Relaxed structures: TiSn3SSe7

In TiSn3SSe7, every Sn atom was replaced by Zr or Nb. Each began in the structure of TiSn3SSe7, and the atoms and the lattice relaxed within its symmetry.

TiSn3SSe7 (P3m1), relaxed in optB88-vdW (CP2K):
{"group": "P3m1", "cell": {"a": 3.832, "c": 24.375}, "sites": [["S", "1a", 0, 0, 0.4334], ["Se", "1a", 0, 0, 0.1822], ["Se", "1a", 0, 0, 0.6858], ["Se", "1a", 0, 0, 0.9425], ["Se", "1c", "2/3", "1/3", 0.0602], ["Se", "1c", "2/3", "1/3", 0.3165], ["Se", "1c", "2/3", "1/3", 0.561], ["Se", "1c", "2/3", "1/3", 0.8202], ["Sn", "1b", "1/3", "2/3", 0.2495], ["Sn", "1b", "1/3", "2/3", 0.4942], ["Sn", "1b", "1/3", "2/3", 0.7531], ["Ti", "1b", "1/3", "2/3", 0.0014]]}

TiZr3SSe7 (P3m1), relaxed in r2SCAN+D3(BJ) (our DFT code):
{"group": "P3m1", "cell": {"a": 3.717, "c": 24.34}, "sites": [["S", "1a", 0, 0, 0.438], ["Se", "1a", 0, 0, 0.1835], ["Se", "1a", 0, 0, 0.6864], ["Se", "1a", 0, 0, 0.9412], ["Se", "1c", "2/3", "1/3", 0.0599], ["Se", "1c", "2/3", "1/3", 0.3147], ["Se", "1c", "2/3", "1/3", 0.5618], ["Se", "1c", "2/3", "1/3", 0.8176], ["Ti", "1b", "1/3", "2/3", 0.0005], ["Zr", "1b", "1/3", "2/3", 0.2491], ["Zr", "1b", "1/3", "2/3", 0.4952], ["Zr", "1b", "1/3", "2/3", 0.752]]}

TiZr3SSe7 (P3m1), relaxed in rVV10 (our DFT code):
{"group": "P3m1", "cell": {"a": 3.753, "c": 24.381}, "sites": [["S", "1a", 0, 0, 0.4372], ["Se", "1a", 0, 0, 0.1826], ["Se", "1a", 0, 0, 0.685], ["Se", "1a", 0, 0, 0.9399], ["Se", "1c", "2/3", "1/3", 0.0612], ["Se", "1c", "2/3", "1/3", 0.3162], ["Se", "1c", "2/3", "1/3", 0.5628], ["Se", "1c", "2/3", "1/3", 0.8186], ["Ti", "1b", "1/3", "2/3", 0.0006], ["Zr", "1b", "1/3", "2/3", 0.2494], ["Zr", "1b", "1/3", "2/3", 0.4948], ["Zr", "1b", "1/3", "2/3", 0.7517]]}

TiZr3SSe7 (P3m1), relaxed in optB88-vdW (CP2K):
{"group": "P3m1", "cell": {"a": 3.739, "c": 24.621}, "sites": [["S", "1a", 0, 0, 0.4372], ["Se", "1a", 0, 0, 0.184], ["Se", "1a", 0, 0, 0.6855], ["Se", "1a", 0, 0, 0.941], ["Se", "1c", "2/3", "1/3", 0.0609], ["Se", "1c", "2/3", "1/3", 0.3159], ["Se", "1c", "2/3", "1/3", 0.5613], ["Se", "1c", "2/3", "1/3", 0.8175], ["Ti", "1b", "1/3", "2/3", 0.001], ["Zr", "1b", "1/3", "2/3", 0.25], ["Zr", "1b", "1/3", "2/3", 0.4942], ["Zr", "1b", "1/3", "2/3", 0.7515]]}

TiNb3SSe7 (P3m1), relaxed in rVV10 (our DFT code):
{"group": "P3m1", "cell": {"a": 3.524, "c": 24.853}, "sites": [["Nb", "1b", "1/3", "2/3", 0.2513], ["Nb", "1b", "1/3", "2/3", 0.4943], ["Nb", "1b", "1/3", "2/3", 0.7506], ["S", "1a", 0, 0, 0.4347], ["Se", "1a", 0, 0, 0.1836], ["Se", "1a", 0, 0, 0.6828], ["Se", "1a", 0, 0, 0.9377], ["Se", "1c", "2/3", "1/3", 0.0642], ["Se", "1c", "2/3", "1/3", 0.319], ["Se", "1c", "2/3", "1/3", 0.5626], ["Se", "1c", "2/3", "1/3", 0.8183], ["Ti", "1b", "1/3", "2/3", 0.001]]}

TiNb3SSe7 (P3m1), relaxed in optB88-vdW (CP2K):
{"group": "P3m1", "cell": {"a": 3.517, "c": 25.071}, "sites": [["Nb", "1b", "1/3", "2/3", 0.252], ["Nb", "1b", "1/3", "2/3", 0.4934], ["Nb", "1b", "1/3", "2/3", 0.7503], ["S", "1a", 0, 0, 0.4345], ["Se", "1a", 0, 0, 0.1852], ["Se", "1a", 0, 0, 0.6834], ["Se", "1a", 0, 0, 0.939], ["Se", "1c", "2/3", "1/3", 0.0638], ["Se", "1c", "2/3", "1/3", 0.3189], ["Se", "1c", "2/3", "1/3", 0.5609], ["Se", "1c", "2/3", "1/3", 0.8171], ["Ti", "1b", "1/3", "2/3", 0.0014]]}
